Crystal record: La2AsN (Fd-3m)

La2AsN was derived from LaN (Fm-3m) by replacing 50% of the N by As in an ordered pattern, then rearranging the As and N atoms into a pattern of space group Fd-3m.

Method
We optimised the atoms and lattice with plane-wave r2SCAN in VASP, keeping the symmetry. For comparison we relaxed it with PBEsol (GPAW) and the machine-learned potential MACE-MPA-0+D3(BJ).

Computing times, on virtual CPUs of a shared Intel Xeon server
Method | k-points | One run
r2SCAN (VASP) | 5×5×5 | not given
PBEsol (GPAW) | 5×5×5 | 9.2 min on 8 CPUs
HSEsol (VASP) | 3×3×3 | not given
MACE-MPA-0+D3(BJ) | n/a | under 1 s on 1 CPU
One run is the wall time to compute the 16-atom cell from scratch, at fixed geometry with those k-points, plus any analysis of its bands, orbitals and charges, which differs between methods.

A machine-learned potential finds that this structure, once disturbed, distorts and gains at least 7 meV per atom.

Structure
The crystal is cubic (Fd-3m). Its primitive cell in extended XYZ format, in Å:
16
Lattice="5.7378 0 -5.7378 -5.7378 0 -5.7378 0 5.7378 -5.7378" pbc="T T T"
As 0 2.869 -11.476
As 2.869 2.869 -8.607
As -2.869 0 -5.738
As 0 0 -8.607
N -2.869 2.869 -8.607
N 0 2.869 -5.738
N 0 0 -2.869
N 2.869 0 -5.738
La -0.133 5.605 -5.871
La -2.736 5.605 -8.474
La 2.736 0.133 -3.002
La 0.133 0.133 -5.605
La -2.736 3.002 -5.871
La 0.133 2.736 -3.002
La -0.133 3.002 -8.474
La 2.736 2.736 -5.605

Properties
Formation energy (eV/atom): r2SCAN gives −1.558, PBEsol gives −1.306, MACE-MPA-0+D3(BJ) gives −1.411
Volume per atom (Å³): r2SCAN gives 23.61, PBEsol gives 22.79, MACE-MPA-0+D3(BJ) gives 22.84
Bulk modulus (GPa): MACE-MPA-0+D3(BJ) gives 78

It has no band gap in r2SCAN.

Stability
At 0 K, MACE-MPA-0+D3(BJ) finds it unstable, with imaginary vibration at the zone centre (down to 38i cm⁻¹). In r2SCAN another ordering, of space group R-3m, lies 4 meV/atom lower.